Relaxed structures: FePtPd3Ni3

Shear strain was applied to FePtPd3Ni3 between [001] and [100]. The strain is the decrease of the right angle between them, in hundredths of a radian. Only the atoms relaxed in the strained cells.

FePtPd3Ni3 (P-4m2), +0.75% shear strain between [001] and [100], spin-polarized, relaxed in PBE (VASP):
{"group": "Pm", "cell": {"a": 3.751, "b": 3.751, "c": 7.652, "beta": 90.43}, "sites": [["Fe", "1a", 0.0005, 0, 0.5], ["Ni", "1a", 0.4997, 0, 0.7508], ["Ni", "1b", 0.5004, 0.5, 0], ["Ni", "1b", 0.9996, 0.5, 0.2491], ["Pd", "1a", 0.5007, 0, 0.2514], ["Pd", "1b", 0.0008, 0.5, 0.7486], ["Pd", "1b", 0.4991, 0.5, 0.5], ["Pt", "1a", 0.9993, 0, 0]]}

FePtPd3Ni3 (P-4m2), +1.5% shear strain between [001] and [100], spin-polarized, relaxed in PBE (VASP):
{"group": "Pm", "cell": {"a": 3.751, "b": 3.751, "c": 7.652, "beta": 90.86}, "sites": [["Fe", "1a", 0.001, 0, 0.5], ["Ni", "1a", 0.4994, 0, 0.7508], ["Ni", "1b", 0.5007, 0.5, 0], ["Ni", "1b", 0.9991, 0.5, 0.2491], ["Pd", "1a", 0.5015, 0, 0.2514], ["Pd", "1b", 0.0015, 0.5, 0.7486], ["Pd", "1b", 0.4983, 0.5, 0.5], ["Pt", "1a", 0.9985, 0, 0]]}

FePtPd3Ni3 (P-4m2), +2.25% shear strain between [001] and [100], spin-polarized, relaxed in PBE (VASP):
{"group": "Pm", "cell": {"a": 3.751, "b": 3.751, "c": 7.653, "beta": 91.29}, "sites": [["Fe", "1a", 0.0016, 0, 0.5001], ["Ni", "1a", 0.4991, 0, 0.7507], ["Ni", "1b", 0.501, 0.5, 0.0001], ["Ni", "1b", 0.9986, 0.5, 0.249], ["Pd", "1a", 0.5021, 0, 0.2515], ["Pd", "1b", 0.0022, 0.5, 0.7486], ["Pd", "1b", 0.4975, 0.5, 0.5], ["Pt", "1a", 0.9978, 0, 0]]}
